Relaxed structures: Cu2InAlO4

Films of Cu2InAlO4 with (10-10) faces were cut to different thicknesses. Each has the bulk's composition, and bare surfaces. The in-plane lattice was held at the bulk's, and all atoms relaxed.

The (10-10) surface of Cu2InAlO4 (P-3m1), 5.3 Å film, relaxed in PBEsol (Quantum ESPRESSO):
16
Lattice="3.0612 0 0 0 11.519 0 0 0 17.4295" pbc="T T F"
O 0 1.151 6.28
Cu 0 2.944 6.637
O 0 4.772 6.757
In 1.531 0.246 7.304
Al 1.531 5.456 7.547
O 0 10.431 8.085
O 0 6.714 8.156
Cu 0 8.583 8.268
Cu 1.531 2.936 9.162
O 1.531 1.088 9.344
O 1.531 4.805 9.273
Al 0 6.063 9.883
In 0 11.273 10.125
O 1.531 6.747 10.672
Cu 1.531 8.575 10.792
O 1.531 10.368 11.15

The (10-10) surface of Cu2InAlO4 (P-3m1), 8.0 Å film, relaxed in PBEsol (Quantum ESPRESSO):
24
Lattice="3.0612 0 0 0 11.519 0 0 0 20.0871" pbc="T T F"
O 0 1.17 6.218
Cu 0 2.969 6.62
O 0 4.805 6.825
In 1.531 0.171 7.166
Al 1.531 5.505 7.623
O 0 10.405 8.054
O 0 6.683 8.347
Cu 0 8.56 8.349
O 1.531 1.12 9.117
Cu 1.531 2.94 9.258
O 1.531 4.783 9.309
In 0 0 10.044
Al 0 5.76 10.044
O 1.531 6.736 10.778
Cu 1.531 8.579 10.829
O 1.531 10.399 10.97
Cu 0 2.959 11.739
O 0 4.836 11.74
O 0 1.114 12.033
Al 1.531 6.014 12.464
In 1.531 11.348 12.922
O 0 6.714 13.262
Cu 0 8.55 13.467
O 0 10.35 13.869

The (10-10) surface of Cu2InAlO4 (P-3m1), 10.6 Å film, relaxed in PBEsol (Quantum ESPRESSO):
32
Lattice="3.0612 0 0 0 11.519 0 0 0 22.7448" pbc="T T F"
O 0 1.215 6.164
Cu 0 2.999 6.646
O 0 4.83 6.906
In 1.531 0.2 7.091
Al 1.531 5.507 7.719
O 0 10.388 7.943
Cu 0 8.559 8.328
O 0 6.696 8.452
O 1.531 1.094 9.052
Cu 1.531 2.924 9.264
O 1.531 4.781 9.396
In 0 11.424 9.931
Al 0 5.79 10.145
O 1.531 6.702 10.955
Cu 1.531 8.55 10.978
O 1.531 10.38 10.961
O 0 1.139 11.783
Cu 0 2.969 11.767
O 0 4.817 11.79
Al 1.531 5.729 12.599
In 1.531 0.095 12.814
O 0 6.738 13.349
Cu 0 8.595 13.481
O 0 10.425 13.693
O 1.531 4.823 14.293
Cu 1.531 2.96 14.417
O 1.531 1.131 14.802
Al 0 6.012 15.026
In 0 11.319 15.654
O 1.531 6.689 15.839
Cu 1.531 8.52 16.099
O 1.531 10.304 16.58

The (10-10) surface of Cu2InAlO4 (P-3m1), 13.3 Å film, relaxed in PBEsol (Quantum ESPRESSO):
40
Lattice="3.0612 0 0 0 11.519 0 0 0 25.4025" pbc="T T F"
O 0 1.259 6.127
Cu 0 3.032 6.662
In 1.531 0.217 7.024
O 0 4.856 6.973
Al 1.531 5.531 7.793
O 0 10.394 7.873
Cu 0 8.572 8.33
O 0 6.712 8.535
O 1.531 1.115 8.984
Cu 1.531 2.937 9.27
O 1.531 4.791 9.466
In 0 11.447 9.851
Al 0 5.783 10.233
O 1.531 10.36 10.852
O 1.531 6.702 11.047
Cu 1.531 8.539 10.952
O 0 1.114 11.713
Cu 0 2.958 11.775
O 0 4.818 11.876
In 1.531 0 12.701
Al 1.531 5.76 12.701
O 0 6.701 13.527
Cu 0 8.561 13.628
O 0 10.405 13.689
O 1.531 4.817 14.355
Cu 1.531 2.98 14.45
O 1.531 1.159 14.55
Al 0 5.736 15.17
In 0 0.072 15.552
O 1.531 6.728 15.937
Cu 1.531 8.582 16.132
O 1.531 10.404 16.419
O 0 4.807 16.868
Cu 0 2.947 17.073
O 0 1.125 17.529
Al 1.531 5.988 17.609
O 0 6.663 18.429
In 1.531 11.302 18.379
Cu 0 8.487 18.741
O 0 10.26 19.276
